Relaxed structures: TiTaSi2

One point defect at a time was put into strained TiTaSi2: Ta-on-Ti antisite; Ta vacancy. The perfect cell has 32 atoms. Its lattice was held, and the atoms relaxed.

A neutral Ta-on-Ti antisite in TiTaSi2 (Immm), under +1% of biaxial strain in the (010) plane (on the ordered crystal's own axes), 32-atom cell, relaxed in PBE (VASP):
{"group": "Fmmm", "cell": {"a": 9.027, "b": 14.427, "c": 15.191}, "sites": [["Si", "16j", 0.25, 0.25, 0.1273], ["Si", "16m", 0, 0.1247, 0.3768], ["Si", "16m", 0, 0.1266, 0.1237], ["Si", "16n", 0.2431, 0, 0.3724], ["Ta", "4a", 0, 0, 0], ["Ta", "8c", 0, 0.25, 0.25], ["Ta", "8i", 0, 0, 0.2485], ["Ta", "16o", 0.2489, 0.1251, 0.5], ["Ti", "4b", 0, 0, 0.5], ["Ti", "8h", 0, 0.2498, 0.5], ["Ti", "16k", 0.25, 0.1251, 0.25]]}

A neutral Ta vacancy in TiTaSi2 (Immm), under +1% of biaxial strain in the (010) plane (on the ordered crystal's own axes), 32-atom cell, relaxed in PBE (VASP):
{"group": "Fmmm", "cell": {"a": 9.027, "b": 14.427, "c": 15.191}, "sites": [["Si", "16j", 0.25, 0.25, 0.122], ["Si", "16m", 0, 0.1214, 0.1248], ["Si", "16m", 0, 0.1255, 0.3726], ["Si", "16n", 0.2374, 0, 0.3755], ["Ta", "4b", 0, 0, 0.5], ["Ta", "8h", 0, 0.2472, 0.5], ["Ta", "16k", 0.25, 0.1252, 0.25], ["Ti", "8c", 0, 0.25, 0.25], ["Ti", "8i", 0, 0, 0.2514], ["Ti", "16o", 0.2391, 0.1246, 0]]}
